Monoclinic Pt6CoNiSi8 from first principles

Pt6CoNiSi8 was modelled from Pt3NiSi4 (Cmc21; itself made from PtSi by substitution) by replacing 50% of the Ni by Co in an ordered pattern.

How was it computed?
The geometry is from PBEsol (VASP, 450 eV cutoff) under symmetry constraints. Values from the machine-learned potential PET-OMat-S follow a separate relaxation.

Computing times, on virtual CPUs of a shared server
Method | k-points | One run
PBEsol (VASP) | 5×5×6 | 2.2 min on 6 CPUs
r2SCAN (VASP) | 5×5×6 | 6.2 min on 12 CPUs
PET-OMat-S | n/a | under 1 s on 1 CPU
One run is the wall time to compute the 16-atom cell from scratch, at fixed geometry with those k-points, plus any analysis of its bands, orbitals and charges, which differs between methods.

The density of states is a broadened average over interpolated bands, and can be 20% or more from the value at the Fermi level itself. The properties listed below are for a state with no moment on Co or Ni.

What does the calculation predict?
Property | Method and value
Formation energy (eV/atom) | PBEsol gives −0.717, PET-OMat-S gives −0.628
Volume per atom (Å³) | PBEsol gives 14.09, PET-OMat-S gives 14.50
Bulk modulus (GPa) | PET-OMat-S gives 175
Density of states within 0.4 eV of E_F (states/eV per atom) | PBEsol gives 0.25

It has no band gap in PBEsol.

What is known of its stability?
At 0 K, PET-OMat-S finds no imaginary vibration in a supercell of 32 atoms.

Where are the atoms?
The crystal is monoclinic (Cm). Its primitive cell in POSCAR format:
Pt6CoNiSi8
1.0
-3.2002 6.0619 0.011
6.8548 -0.0099 -0.011
0.0087 -0.0053 -5.4308
Si Co Ni Pt
8 1 1 6
Direct
0.9083 0.0917 0.6599
0.0728 0.416 0.3178
0.0941 0.9059 0.1611
0.9335 0.5906 0.8266
0.4149 0.5851 0.6968
0.584 0.9272 0.3178
0.5835 0.4165 0.1883
0.4094 0.0665 0.8266
0.2778 0.7222 0.0018
0.7217 0.2783 0.5004
0.2257 0.7743 0.5007
0.7788 0.7138 0.5018
0.7189 0.7829 0.0005
0.2862 0.2212 0.5018
0.7735 0.2265 0.9975
0.2171 0.2811 0.0005